Relaxed structures: PtNiSi2

In PtNiSi2, every Pt atom was replaced by Pd or Ir. Each began in the structure of PtNiSi2, and the atoms and the lattice relaxed within its symmetry.

PtNiSi2 (Pm), relaxed in PBEsol (VASP):
{"group": "Pm", "cell": {"a": 7.847, "b": 3.484, "c": 7.873, "beta": 95.03}, "sites": [["Ni", "1a", 0.0998, 0, 0.9059], ["Ni", "1a", 0.4053, 0, 0.0964], ["Ni", "1a", 0.9088, 0, 0.6054], ["Ni", "1b", 0.5916, 0.5, 0.9031], ["Pt", "1a", 0.6016, 0, 0.4032], ["Pt", "1b", 0.0898, 0.5, 0.4096], ["Pt", "1b", 0.4059, 0.5, 0.6027], ["Pt", "1b", 0.9033, 0.5, 0.086], ["Si", "1a", 0.2963, 0, 0.3666], ["Si", "1a", 0.3788, 0, 0.8105], ["Si", "1a", 0.7966, 0, 0.8725], ["Si", "1a", 0.8814, 0, 0.303], ["Si", "1b", 0.1076, 0.5, 0.7152], ["Si", "1b", 0.2125, 0.5, 0.1012], ["Si", "1b", 0.6075, 0.5, 0.189], ["Si", "1b", 0.7133, 0.5, 0.6298]]}

PtNiSi2 (Pm), relaxed in PBE (SIESTA):
{"group": "Pm", "cell": {"a": 7.981, "b": 3.5, "c": 8.007, "beta": 94.96}, "sites": [["Ni", "1a", 0.0997, 0, 0.9052], ["Ni", "1a", 0.4052, 0, 0.0951], ["Ni", "1a", 0.9085, 0, 0.6056], ["Ni", "1b", 0.5904, 0.5, 0.904], ["Pt", "1a", 0.6022, 0, 0.4026], ["Pt", "1b", 0.0905, 0.5, 0.4101], ["Pt", "1b", 0.4064, 0.5, 0.6029], ["Pt", "1b", 0.9038, 0.5, 0.0861], ["Si", "1a", 0.2976, 0, 0.3649], ["Si", "1a", 0.3766, 0, 0.81], ["Si", "1a", 0.796, 0, 0.8714], ["Si", "1a", 0.8813, 0, 0.3038], ["Si", "1b", 0.1083, 0.5, 0.7144], ["Si", "1b", 0.2118, 0.5, 0.1029], ["Si", "1b", 0.6092, 0.5, 0.189], ["Si", "1b", 0.7126, 0.5, 0.632]]}

PdNiSi2 (Pm), relaxed in PBE (SIESTA):
{"group": "Pm", "cell": {"a": 8.131, "b": 3.326, "c": 8.164, "beta": 94.92}, "sites": [["Ni", "1a", 0.0981, 0, 0.9054], ["Ni", "1a", 0.4115, 0, 0.0939], ["Ni", "1a", 0.9074, 0, 0.6059], ["Ni", "1b", 0.5892, 0.5, 0.9019], ["Pd", "1a", 0.6005, 0, 0.407], ["Pd", "1b", 0.0909, 0.5, 0.4088], ["Pd", "1b", 0.4019, 0.5, 0.5987], ["Pd", "1b", 0.9066, 0.5, 0.0884], ["Si", "1a", 0.3039, 0, 0.359], ["Si", "1a", 0.3717, 0, 0.8142], ["Si", "1a", 0.7988, 0, 0.8692], ["Si", "1a", 0.876, 0, 0.3109], ["Si", "1b", 0.1116, 0.5, 0.709], ["Si", "1b", 0.2092, 0.5, 0.1076], ["Si", "1b", 0.6169, 0.5, 0.1843], ["Si", "1b", 0.706, 0.5, 0.6357]]}

IrNiSi2 (Pm), relaxed in PBE (SIESTA):
{"group": "Pm", "cell": {"a": 8.025, "b": 3.39, "c": 8.039, "beta": 96.3}, "sites": [["Ir", "1a", 0.6002, 0, 0.3985], ["Ir", "1b", 0.092, 0.5, 0.4037], ["Ir", "1b", 0.4014, 0.5, 0.6075], ["Ir", "1b", 0.902, 0.5, 0.0832], ["Ni", "1a", 0.1023, 0, 0.906], ["Ni", "1a", 0.403, 0, 0.0962], ["Ni", "1a", 0.9042, 0, 0.6065], ["Ni", "1b", 0.5946, 0.5, 0.9007], ["Si", "1a", 0.3007, 0, 0.3743], ["Si", "1a", 0.3754, 0, 0.8109], ["Si", "1a", 0.8034, 0, 0.8747], ["Si", "1a", 0.8758, 0, 0.3017], ["Si", "1b", 0.1174, 0.5, 0.7072], ["Si", "1b", 0.2034, 0.5, 0.1166], ["Si", "1b", 0.6217, 0.5, 0.1903], ["Si", "1b", 0.7023, 0.5, 0.6222]]}
